InPb2ReO6 (Fm-3m)

InPb2ReO6 was built from NaBa2ReO6 (Fm-3m) by replacing Ba by Pb, then replacing Na by In.

How was it computed?
PBEsol: plane-wave DFT (VASP), gave the structure
SevenNet-l3i5: machine-learned potential, relaxed for itself

Computing times, on virtual CPUs of a shared server
Method | k-points | One run
PBEsol (VASP) | 7×7×7 | 4.8 min on 1 CPU
SevenNet-l3i5 | n/a | under 1 s on 1 CPU
One run is the wall time to compute the 10-atom cell from scratch, at fixed geometry with those k-points, plus any analysis of its bands, orbitals and charges, which differs between methods.

A machine-learned potential finds that this structure, once disturbed, distorts and gains at least 40 meV per atom. The density of states is a broadened average over interpolated bands, and can be 20% or more from the value at the Fermi level itself. PBEsol often misses the gap of magnetic compounds like this one. The spins were started parallel, and another order may lie lower.

Where are the atoms?
The crystal is cubic (Fm-3m). Its primitive cell in extended XYZ format, in Å:
10
Lattice="0 4.0681 4.0681 4.0681 0 4.0681 4.0681 4.0681 0" pbc="T T T"
O 4.068 4.068 6.017
O 4.068 6.017 4.068
O 4.068 2.119 4.068
O 2.119 4.068 4.068
O 4.068 4.068 2.119
O 6.017 4.068 4.068
In 0 0 0
Pb 6.102 6.102 6.102
Pb 2.034 2.034 2.034
Re 4.068 4.068 4.068

What does the calculation predict?
Method | Formation energy (eV/atom) | Spin moment per atom (μB) | Volume per atom (Å³) | Density of states at E_F (states/eV per atom)
PBEsol | −1.327 | 0.20 | 13.47 | 0.35
SevenNet-l3i5 | −1.250 | n/a | 13.97 | n/a

It has no band gap in PBEsol, and the states at the Fermi level are mainly Re d and O p.

What is known of its stability?
At 0 K, SevenNet-l3i5 finds it unstable against strain.